Crystal record: In2Al4PSb5 (P3m1)

This crystal was modelled from In2Ga4PSb5 (P3m1; itself made from GaSb by substitution) by replacing Ga by Al.

VASP relaxed the cell in r2SCAN, with PBE PAW potentials (Al, P, In_d, Sb), a 520 eV cutoff, Gaussian smearing of 0.1 eV. That geometry also served for the hybrid HSE06 (VASP). A copy was also relaxed with PBEsol (VASP).

Computing times, on virtual CPUs of a shared Intel Xeon server
Method | k-points | One run
r2SCAN (VASP) | 7×7×1 | 2.6 min on 2 CPUs
PBEsol (VASP) | 7×7×1 | 2.2 min on 1 CPU
r2SCAN+D4 (VASP) | 7×7×1 | 7.8 min on 2 CPUs
HSE06 (VASP) | 4×4×1 | 2.7 min on 12 CPUs
B1WC (VASP) | 4×4×1 | 3.3 min on 8 CPUs
One run is the wall time to compute the 12-atom cell from scratch, at fixed geometry with those k-points, plus any analysis of its bands, orbitals and charges, which differs between methods.

Spin-orbit coupling is left out of the properties listed below, though the crystal holds Sb. The formation energy's elemental references include orthorhombic P. Optical values are for the mean permittivity over polarisations, from direct transitions, broadened by 0.1 eV or more, and lack excitons, local fields and phonons. They have a k-mesh of their own (10×10×2), which can leave them a few per cent off. For HSE06 they come from the transitions of r2SCAN, all moved by the difference between the direct gaps, which can jump by a few tenths of an eV where that gap changes its k-point or its bands. The onset of absorption is not the band gap. In tests on known crystals, it was typically 23% too low in PBEsol and 8% too low in r2SCAN, but 9% too high with the hybrid HSE06. In tests on transparent crystals, the index at 589 nm was typically 11% too high in PBEsol and 6% too high in r2SCAN, and 3 or 4% off with the hybrid HSE06.

The crystal is trigonal (P3m1). Its primitive cell in fractional coordinates:
a, b, c = 4.36, 4.36, 21.664 Å; α, β, γ = 90°, 90°, 120°
P 0.3333 0.6667 0.4642
Al 0.6667 0.3333 0.1703
Al 0.3333 0.6667 0.0046
Al 0.6667 0.3333 0.4921
Al 0.3333 0.6667 0.6577
In 0.3333 0.6667 0.3457
In 0.6667 0.3333 0.8329
Sb 0.6667 0.3333 0.2933
Sb 0.3333 0.6667 0.1286
Sb 0.6667 0.3333 0.6162
Sb 0.6667 0.3333 0.9632
Sb 0.3333 0.6667 0.781

At 0 K, the machine-learned potential PET-MAD-S 1.6 finds no imaginary vibration in a supercell of 48 atoms.

Band gap (eV): r2SCAN gives 0.06, HSE06 gives 0.27, PBEsol gives 0.00
Formation energy (eV/atom): r2SCAN gives −0.229, PBEsol gives −0.083
Volume per atom (Å³): r2SCAN gives 29.72, PBEsol gives 29.40
Onset of strong absorption (10 per μm), in eV: r2SCAN gives 2.35, HSE06 gives 2.53
Reflectance at 589 nm (%): r2SCAN gives 35.6, HSE06 gives 33.8, PBEsol gives 41.9

The r2SCAN gap is so narrow that the bands may be crossed or inverted.